PtCoNi2Si2 (P3m1)

This crystal was built from PtPdNi2Si2 (P3m1; itself made from Ni2Si by substitution) by replacing Pd by Co.

VASP relaxed the cell in LDA, with PBE PAW potentials (Si, Co, Ni, Pt), a 450 eV cutoff, Gaussian smearing of 0.1 eV. A copy was also relaxed with the machine-learned potential PET-OMat-S.

Computing times, on virtual CPUs of a shared server
Method | k-points | One run
LDA (VASP) | 12×12×7 | 73 s on 1 CPU
PET-OMat-S | n/a | under 1 s on 1 CPU
One run is the wall time to compute the 6-atom cell from scratch, at fixed geometry with those k-points, plus any analysis of its bands, orbitals and charges, which differs between methods.

A machine-learned potential finds that this structure, once disturbed, distorts and gains at least 63 meV per atom. The density of states is a broadened average over interpolated bands, and can be 20% or more from the value at the Fermi level itself. The properties listed below are for a state with no moment on Co or Ni.

The crystal is trigonal (P3m1). Its primitive cell in extended XYZ format, in Å:
6
Lattice="3.8862 0 0 -1.9431 3.3656 0 0 0 5.1458" pbc="T T T"
Si 1.943 1.122 1.201
Si 0 2.244 3.993
Ni 1.943 1.122 3.949
Ni 0 0 5.127
Co 0 2.244 1.172
Pt 0 0 2.569

Property | Method and value
Formation energy (eV/atom) | LDA gives −0.583, PET-OMat-S gives −0.484
Volume per atom (Å³) | LDA gives 11.22, PET-OMat-S gives 11.80
Bulk modulus (GPa) | PET-OMat-S gives 211
Density of states at E_F (states/eV per atom) | LDA gives 0.50

It has no band gap in LDA, and the states at the Fermi level are mainly Ni d and Co d.

At 0 K, PET-OMat-S finds it unstable, with imaginary vibration in a supercell of 48 atoms (down to 55i cm⁻¹).